Relaxed structures: Zr

One point defect at a time was put into pure Zr: Zr vacancy (14-fold site); C interstitial. The perfect cell has 36 atoms. Its lattice was held, and the atoms relaxed.

A neutral Zr vacancy (14-fold site) in Zr (P6/mmm), 36-atom cell, relaxed in PBE (Quantum ESPRESSO):
{"group": "P6/mmm", "cell": {"a": 10.083, "c": 9.445}, "sites": [["Zr", "2d", "1/3", "2/3", 0.5], ["Zr", "2e", 0, 0, 0.3303], ["Zr", "3f", 0, 0.5, 0], ["Zr", "4h", "1/3", "2/3", 0.168], ["Zr", "6i", 0, 0.5, 0.3326], ["Zr", "6m", 0.1661, 0.3322, 0.5], ["Zr", "12o", 0.1666, 0.3332, 0.1681]]}

A neutral C interstitial in Zr (P6/mmm), 36-atom cell, relaxed in PBE (Quantum ESPRESSO):
{"group": "Cmmm", "cell": {"a": 10.083, "b": 17.465, "c": 9.445}, "sites": [["C", "2d", 0, 0, 0.5], ["Zr", "4h", 0.2315, 0, 0.5], ["Zr", "4i", 0, 0.0843, 0], ["Zr", "4i", 0, 0.4173, 0], ["Zr", "4j", 0, 0.2541, 0.5], ["Zr", "8n", 0, 0.088, 0.3293], ["Zr", "8n", 0, 0.2529, 0.1657], ["Zr", "8n", 0, 0.4177, 0.3347], ["Zr", "8o", 0.2497, 0.5, 0.1658], ["Zr", "8p", 0.2482, 0.167, 0], ["Zr", "16r", 0.2487, 0.3336, 0.3329]]}
